Relaxed structures: Sc3InAl2N6

In Sc3InAl2N6, one Al atom in 8 was replaced by Ge or Hg. All runs used one cell of 48 atoms, in which the atoms and the lattice relaxed.

Sc3InAl2N6 (Pmmm), relaxed in r2SCAN+D3(BJ)-ATM:
{"group": "Pmmm", "cell": {"a": 3.079, "b": 4.418, "c": 9.328}, "sites": [["Al", "2t", 0.5, 0.5, 0.16], ["In", "1h", 0.5, 0.5, 0.5], ["N", "1d", 0.5, 0, 0.5], ["N", "1e", 0, 0.5, 0], ["N", "2r", 0, 0.5, 0.3082], ["N", "2s", 0.5, 0, 0.1639], ["Sc", "1a", 0, 0, 0], ["Sc", "2q", 0, 0, 0.3255]]}

Ge substituting for Al in Sc3InAl2N6 (Pmmm), 1 in 8, spin-polarized, relaxed in r2SCAN:
{"group": "Fmm2", "cell": {"a": 8.882, "b": 12.391, "c": 18.754}, "sites": [["Al", "4a", 0, 0, 0.2968], ["Al", "4a", 0, 0, 0.4534], ["Al", "4a", 0, 0, 0.792], ["Al", "8c", 0, 0.248, 0.2947], ["Al", "8c", 0, 0.248, 0.4536], ["Ge", "4a", 0, 0, 0.9607], ["In", "4a", 0, 0, 0.1283], ["In", "4a", 0, 0, 0.6244], ["In", "8c", 0, 0.2495, 0.6261], ["N", "8b", 0.25, 0.25, 0.125], ["N", "8b", 0.25, 0.25, 0.2924], ["N", "8b", 0.25, 0.25, 0.457], ["N", "8c", 0, 0.1219, 0.3745], ["N", "8c", 0, 0.1229, 0.2223], ["N", "8c", 0, 0.1254, 0.0296], ["N", "8c", 0, 0.1256, 0.7189], ["N", "8c", 0, 0.1259, 0.529], ["N", "8c", 0, 0.1369, 0.8726], ["N", "8d", 0.2393, 0, 0.7934], ["N", "8d", 0.2454, 0, 0.4573], ["N", "8d", 0.2493, 0, 0.1249], ["Sc", "16e", 0.247, 0.1255, 0.8748], ["Sc", "16e", 0.2475, 0.1257, 0.5382], ["Sc", "16e", 0.2488, 0.1251, 0.7124]]}

Ge substituting for Al in Sc3InAl2N6 (Pmmm), 1 in 8, spin-polarized, relaxed in PBEsol:
{"group": "Fmm2", "cell": {"a": 8.86, "b": 12.33, "c": 18.673}, "sites": [["Al", "4a", 0, 0, 0.2956], ["Al", "4a", 0, 0, 0.4546], ["Al", "4a", 0, 0, 0.7939], ["Al", "8c", 0, 0.2483, 0.2943], ["Al", "8c", 0, 0.2484, 0.4544], ["Ge", "4a", 0, 0, 0.9563], ["In", "4a", 0, 0, 0.1266], ["In", "4a", 0, 0, 0.6249], ["In", "8c", 0, 0.2494, 0.6262], ["N", "8b", 0.25, 0.25, 0.125], ["N", "8b", 0.25, 0.25, 0.2928], ["N", "8b", 0.25, 0.25, 0.4569], ["N", "8c", 0, 0.1237, 0.2216], ["N", "8c", 0, 0.125, 0.7205], ["N", "8c", 0, 0.1251, 0.3746], ["N", "8c", 0, 0.1256, 0.5291], ["N", "8c", 0, 0.1256, 0.0292], ["N", "8c", 0, 0.1287, 0.8736], ["N", "8d", 0.2438, 0, 0.4571], ["N", "8d", 0.2471, 0, 0.7933], ["N", "8d", 0.2496, 0, 0.1249], ["Sc", "16e", 0.2481, 0.1255, 0.5384], ["Sc", "16e", 0.2496, 0.1249, 0.7121], ["Sc", "16e", 0.25, 0.1253, 0.3748]]}

Ge substituting for Al in Sc3InAl2N6 (Pmmm), 1 in 8, spin-polarized, relaxed in r2SCAN+D3(BJ)-ATM:
{"group": "Fmm2", "cell": {"a": 8.859, "b": 12.36, "c": 18.71}, "sites": [["Al", "4a", 0, 0, 0.2966], ["Al", "4a", 0, 0, 0.4538], ["Al", "4a", 0, 0, 0.7923], ["Al", "8c", 0, 0.2479, 0.4537], ["Al", "8c", 0, 0.2479, 0.2946], ["Ge", "4a", 0, 0, 0.9598], ["In", "4a", 0, 0, 0.1279], ["In", "4a", 0, 0, 0.6245], ["In", "8c", 0, 0.2494, 0.6262], ["N", "8b", 0.25, 0.25, 0.125], ["N", "8b", 0.25, 0.25, 0.2925], ["N", "8b", 0.25, 0.25, 0.457], ["N", "8c", 0, 0.1226, 0.3745], ["N", "8c", 0, 0.1232, 0.2222], ["N", "8c", 0, 0.1254, 0.7192], ["N", "8c", 0, 0.1255, 0.0296], ["N", "8c", 0, 0.1257, 0.529], ["N", "8c", 0, 0.1354, 0.8727], ["N", "8d", 0.2412, 0, 0.7934], ["N", "8d", 0.245, 0, 0.4573], ["N", "8d", 0.2493, 0, 0.1249], ["Sc", "16e", 0.2476, 0.1254, 0.8748], ["Sc", "16e", 0.2477, 0.1257, 0.5382], ["Sc", "16e", 0.2491, 0.1251, 0.7124]]}

Hg substituting for Al in Sc3InAl2N6 (Pmmm), 1 in 8, spin-polarized, relaxed in r2SCAN:
{"group": "Fmm2", "cell": {"a": 8.931, "b": 12.495, "c": 18.786}, "sites": [["Al", "4a", 0, 0, 0.2962], ["Al", "4a", 0, 0, 0.4506], ["Al", "4a", 0, 0, 0.7814], ["Al", "8c", 0, 0.2423, 0.2965], ["Al", "8c", 0, 0.2471, 0.4575], ["Hg", "4a", 0, 0, 0.95], ["In", "4a", 0, 0, 0.1261], ["In", "4a", 0, 0, 0.6198], ["In", "8c", 0, 0.2483, 0.6273], ["N", "8b", 0.25, 0.25, 0.1267], ["N", "8b", 0.25, 0.25, 0.2922], ["N", "8b", 0.25, 0.25, 0.458], ["N", "8c", 0, 0.1204, 0.3707], ["N", "8c", 0, 0.1205, 0.2227], ["N", "8c", 0, 0.1261, 0.7171], ["N", "8c", 0, 0.1292, 0.5317], ["N", "8c", 0, 0.1353, 0.0367], ["N", "8c", 0, 0.1517, 0.8756], ["N", "8d", 0.2208, 0, 0.4571], ["N", "8d", 0.2259, 0, 0.7937], ["N", "8d", 0.2494, 0, 0.1247], ["Sc", "16e", 0.2457, 0.1258, 0.8752], ["Sc", "16e", 0.2483, 0.1252, 0.5379], ["Sc", "16e", 0.2486, 0.1257, 0.712]]}

Hg substituting for Al in Sc3InAl2N6 (Pmmm), 1 in 8, spin-polarized, relaxed in PBEsol:
{"group": "Fmm2", "cell": {"a": 8.902, "b": 12.422, "c": 18.691}, "sites": [["Al", "4a", 0, 0, 0.2966], ["Al", "4a", 0, 0, 0.4536], ["Al", "4a", 0, 0, 0.7874], ["Al", "8c", 0, 0.2446, 0.2951], ["Al", "8c", 0, 0.2461, 0.4553], ["Hg", "4a", 0, 0, 0.9519], ["In", "4a", 0, 0, 0.1264], ["In", "4a", 0, 0, 0.6219], ["In", "8c", 0, 0.2478, 0.627], ["N", "8b", 0.25, 0.25, 0.1264], ["N", "8b", 0.25, 0.25, 0.292], ["N", "8b", 0.25, 0.25, 0.4573], ["N", "8c", 0, 0.1213, 0.2224], ["N", "8c", 0, 0.1237, 0.3719], ["N", "8c", 0, 0.1254, 0.7184], ["N", "8c", 0, 0.1282, 0.5315], ["N", "8c", 0, 0.1364, 0.0359], ["N", "8c", 0, 0.1451, 0.8726], ["N", "8d", 0.2212, 0, 0.4572], ["N", "8d", 0.2343, 0, 0.7937], ["N", "8d", 0.249, 0, 0.1246], ["Sc", "16e", 0.2474, 0.1254, 0.8751], ["Sc", "16e", 0.2489, 0.1252, 0.5381], ["Sc", "16e", 0.2493, 0.1256, 0.7118]]}

Hg substituting for Al in Sc3InAl2N6 (Pmmm), 1 in 8, spin-polarized, relaxed in r2SCAN+D3(BJ)-ATM:
{"group": "Fmm2", "cell": {"a": 8.913, "b": 12.452, "c": 18.733}, "sites": [["Al", "4a", 0, 0, 0.2963], ["Al", "4a", 0, 0, 0.4513], ["Al", "4a", 0, 0, 0.783], ["Al", "8c", 0, 0.2432, 0.296], ["Al", "8c", 0, 0.2469, 0.4568], ["Hg", "4a", 0, 0, 0.9503], ["In", "4a", 0, 0, 0.1261], ["In", "4a", 0, 0, 0.6205], ["In", "8c", 0, 0.2483, 0.6272], ["N", "8b", 0.25, 0.25, 0.1266], ["N", "8b", 0.25, 0.25, 0.2922], ["N", "8b", 0.25, 0.25, 0.4578], ["N", "8c", 0, 0.1208, 0.2225], ["N", "8c", 0, 0.1213, 0.371], ["N", "8c", 0, 0.126, 0.7176], ["N", "8c", 0, 0.1292, 0.5318], ["N", "8c", 0, 0.1352, 0.0363], ["N", "8c", 0, 0.1498, 0.875], ["N", "8d", 0.2202, 0, 0.4571], ["N", "8d", 0.228, 0, 0.7937], ["N", "8d", 0.2494, 0, 0.1247], ["Sc", "16e", 0.2465, 0.1257, 0.8752], ["Sc", "16e", 0.2482, 0.1252, 0.5379], ["Sc", "16e", 0.2488, 0.1257, 0.712]]}
